Relaxed structures: Li2Nb2Se3S

A uniaxial stress strained Li2Nb2Se3S along [11-20]. Positive strain is tensile. The atoms and the rest of the lattice relaxed, so that the only stress is the imposed one.

Li2Nb2Se3S (P3m1), -3% uniaxial strain along [11-20], relaxed in HSE06:
{"group": "Cm", "cell": {"a": 6.015, "b": 3.348, "c": 13.494, "beta": 90.04}, "sites": [["Li", "2a", 0.4995, 0.5, 0.5097], ["Li", "2a", 0.4999, 0.5, 0.0005], ["Nb", "2a", 0.0006, 0, 0.7676], ["Nb", "2a", 0.4994, 0.5, 0.2576], ["S", "2a", 0.3319, 0, 0.8815], ["Se", "2a", 0.1684, 0.5, 0.1334], ["Se", "2a", 0.1687, 0.5, 0.382], ["Se", "2a", 0.3315, 0, 0.6429]]}

Li2Nb2Se3S (P3m1), -3% uniaxial strain along [11-20], relaxed in PBEsol:
{"group": "Cm", "cell": {"a": 5.987, "b": 3.334, "c": 13.449, "beta": 90.03}, "sites": [["Li", "2a", 0, 0, 0.0003], ["Li", "2a", 0.4998, 0.5, 0.5102], ["Nb", "2a", 0.0001, 0, 0.768], ["Nb", "2a", 0.4998, 0.5, 0.2574], ["S", "2a", 0.3311, 0, 0.8821], ["Se", "2a", 0.1691, 0.5, 0.1324], ["Se", "2a", 0.1694, 0.5, 0.3826], ["Se", "2a", 0.3307, 0, 0.6423]]}

Li2Nb2Se3S (P3m1), -3% uniaxial strain along [11-20], relaxed in r2SCAN:
{"group": "Cm", "cell": {"a": 6.071, "b": 3.378, "c": 13.512, "beta": 90.04}, "sites": [["Li", "2a", 0.4996, 0.5, 0.5099], ["Li", "2a", 0.4999, 0.5, 0.0008], ["Nb", "2a", 0.0007, 0, 0.7675], ["Nb", "2a", 0.4993, 0.5, 0.2575], ["S", "2a", 0.332, 0, 0.8818], ["Se", "2a", 0.1683, 0.5, 0.133], ["Se", "2a", 0.1686, 0.5, 0.3823], ["Se", "2a", 0.3316, 0, 0.6424]]}

Li2Nb2Se3S (P3m1), -1.5% uniaxial strain along [11-20], relaxed in HSE06:
{"group": "Cm", "cell": {"a": 5.997, "b": 3.4, "c": 13.445, "beta": 90.02}, "sites": [["Li", "2a", 0.4998, 0.5, 0.5097], ["Li", "2a", 0.4999, 0.5, 0.0006], ["Nb", "2a", 0.0004, 0, 0.7676], ["Nb", "2a", 0.4996, 0.5, 0.2576], ["S", "2a", 0.3327, 0, 0.8815], ["Se", "2a", 0.1675, 0.5, 0.1335], ["Se", "2a", 0.1677, 0.5, 0.382], ["Se", "2a", 0.3325, 0, 0.6429]]}

Li2Nb2Se3S (P3m1), -1.5% uniaxial strain along [11-20], relaxed in PBEsol:
{"group": "Cm", "cell": {"a": 5.971, "b": 3.386, "c": 13.391, "beta": 90.02}, "sites": [["Li", "2a", 0.4998, 0.5, 0.5101], ["Li", "2a", 0.4999, 0.5, 0.0006], ["Nb", "2a", 0.0001, 0, 0.7679], ["Nb", "2a", 0.4999, 0.5, 0.2574], ["S", "2a", 0.3322, 0, 0.8821], ["Se", "2a", 0.1679, 0.5, 0.1325], ["Se", "2a", 0.168, 0.5, 0.3826], ["Se", "2a", 0.332, 0, 0.6423]]}

Li2Nb2Se3S (P3m1), -1.5% uniaxial strain along [11-20], relaxed in r2SCAN:
{"group": "Cm", "cell": {"a": 6.051, "b": 3.431, "c": 13.465, "beta": 90.02}, "sites": [["Li", "2a", 0.4998, 0.5, 0.5099], ["Li", "2a", 0.4999, 0.5, 0.001], ["Nb", "2a", 0.0004, 0, 0.7675], ["Nb", "2a", 0.4996, 0.5, 0.2575], ["S", "2a", 0.3327, 0, 0.8817], ["Se", "2a", 0.1674, 0.5, 0.1331], ["Se", "2a", 0.1676, 0.5, 0.3823], ["Se", "2a", 0.3325, 0, 0.6423]]}

Li2Nb2Se3S (P3m1), +1.5% uniaxial strain along [11-20], relaxed in HSE06:
{"group": "Cm", "cell": {"a": 5.96, "b": 3.504, "c": 13.351, "beta": 90.02}, "sites": [["Li", "2a", 0.4998, 0.5, 0.5097], ["Li", "2a", 0.4999, 0.5, 0.001], ["Nb", "2a", 0.0005, 0, 0.7674], ["Nb", "2a", 0.4995, 0.5, 0.2576], ["S", "2a", 0.1661, 0.5, 0.8812], ["Se", "2a", 0.1659, 0.5, 0.6428], ["Se", "2a", 0.3341, 0, 0.1337], ["Se", "2a", 0.3342, 0, 0.3818]]}

Li2Nb2Se3S (P3m1), +1.5% uniaxial strain along [11-20], relaxed in PBEsol:
{"group": "Cm", "cell": {"a": 5.935, "b": 3.489, "c": 13.284, "beta": 90.02}, "sites": [["Li", "2a", 0.4999, 0.5, 0.5101], ["Li", "2a", 0.4999, 0.5, 0.0009], ["Nb", "2a", 0.0002, 0, 0.7678], ["Nb", "2a", 0.4998, 0.5, 0.2575], ["S", "2a", 0.1657, 0.5, 0.8819], ["Se", "2a", 0.1654, 0.5, 0.6421], ["Se", "2a", 0.3345, 0, 0.1326], ["Se", "2a", 0.3347, 0, 0.3825]]}

Li2Nb2Se3S (P3m1), +1.5% uniaxial strain along [11-20], relaxed in r2SCAN:
{"group": "Cm", "cell": {"a": 6.012, "b": 3.535, "c": 13.374, "beta": 90.02}, "sites": [["Li", "2a", 0.4998, 0.5, 0.5099], ["Li", "2a", 0.4998, 0.5, 0.0013], ["Nb", "2a", 0.0006, 0, 0.7673], ["Nb", "2a", 0.4995, 0.5, 0.2576], ["S", "2a", 0.1662, 0.5, 0.8815], ["Se", "2a", 0.1659, 0.5, 0.6423], ["Se", "2a", 0.3341, 0, 0.1333], ["Se", "2a", 0.3342, 0, 0.3822]]}

Li2Nb2Se3S (P3m1), +3% uniaxial strain along [11-20], relaxed in HSE06:
{"group": "Cm", "cell": {"a": 5.94, "b": 3.555, "c": 13.307, "beta": 90.04}, "sites": [["Li", "2a", 0.4995, 0.5, 0.5097], ["Li", "2a", 0.4997, 0.5, 0.0012], ["Nb", "2a", 0.0012, 0, 0.7673], ["Nb", "2a", 0.4989, 0.5, 0.2576], ["S", "2a", 0.1657, 0.5, 0.8811], ["Se", "2a", 0.1652, 0.5, 0.6428], ["Se", "2a", 0.3347, 0, 0.1338], ["Se", "2a", 0.3351, 0, 0.3818]]}

Li2Nb2Se3S (P3m1), +3% uniaxial strain along [11-20], relaxed in PBEsol:
{"group": "Cm", "cell": {"a": 5.916, "b": 3.54, "c": 13.233, "beta": 90.04}, "sites": [["Li", "2a", 0.4997, 0.5, 0.0011], ["Li", "2a", 0.4997, 0.5, 0.5101], ["Nb", "2a", 0.0006, 0, 0.7677], ["Nb", "2a", 0.4994, 0.5, 0.2575], ["S", "2a", 0.1648, 0.5, 0.8818], ["Se", "2a", 0.1643, 0.5, 0.6421], ["Se", "2a", 0.3356, 0, 0.1327], ["Se", "2a", 0.3359, 0, 0.3825]]}

Li2Nb2Se3S (P3m1), +3% uniaxial strain along [11-20], relaxed in r2SCAN:
{"group": "Cm", "cell": {"a": 5.991, "b": 3.587, "c": 13.332, "beta": 90.04}, "sites": [["Li", "2a", 0.4996, 0.5, 0.0015], ["Li", "2a", 0.4996, 0.5, 0.5099], ["Nb", "2a", 0.0012, 0, 0.7672], ["Nb", "2a", 0.4988, 0.5, 0.2576], ["S", "2a", 0.1658, 0.5, 0.8814], ["Se", "2a", 0.1652, 0.5, 0.6423], ["Se", "2a", 0.3347, 0, 0.1334], ["Se", "2a", 0.335, 0, 0.3821]]}

Li2Nb2Se3S (P3m1), +3% uniaxial strain along [11-20], other dimensions held, relaxed in HSE06:
{"group": "Cm", "cell": {"a": 5.979, "b": 3.555, "c": 13.397, "beta": 90.0}, "sites": [["Li", "2a", 0.4995, 0.5, 0.4904], ["Li", "2a", 0.4997, 0.5, 0.999], ["Nb", "2a", 0.0012, 0, 0.2326], ["Nb", "2a", 0.4989, 0.5, 0.7423], ["S", "2a", 0.1661, 0.5, 0.1196], ["Se", "2a", 0.1658, 0.5, 0.3564], ["Se", "2a", 0.3343, 0, 0.8654], ["Se", "2a", 0.3344, 0, 0.619]]}

Li2Nb2Se3S (P3m1), +3% uniaxial strain along [11-20], other dimensions held, relaxed in PBEsol:
{"group": "Cm", "cell": {"a": 5.953, "b": 3.54, "c": 13.336, "beta": 90.0}, "sites": [["Li", "2a", 0.4997, 0.5, 0.4901], ["Li", "2a", 0.4998, 0.5, 0.9991], ["Nb", "2a", 0.0006, 0, 0.2323], ["Nb", "2a", 0.4994, 0.5, 0.7425], ["S", "2a", 0.1653, 0.5, 0.1191], ["Se", "2a", 0.165, 0.5, 0.357], ["Se", "2a", 0.3351, 0, 0.8663], ["Se", "2a", 0.3351, 0, 0.6184]]}

Li2Nb2Se3S (P3m1), +3% uniaxial strain along [11-20], other dimensions held, relaxed in r2SCAN:
{"group": "Cm", "cell": {"a": 6.032, "b": 3.587, "c": 13.418, "beta": 90.0}, "sites": [["Li", "2a", 0.4996, 0.5, 0.4903], ["Li", "2a", 0.4997, 0.5, 0.9986], ["Nb", "2a", 0.0012, 0, 0.2327], ["Nb", "2a", 0.4989, 0.5, 0.7424], ["S", "2a", 0.1661, 0.5, 0.1193], ["Se", "2a", 0.1658, 0.5, 0.3569], ["Se", "2a", 0.3343, 0, 0.8658], ["Se", "2a", 0.3344, 0, 0.6187]]}
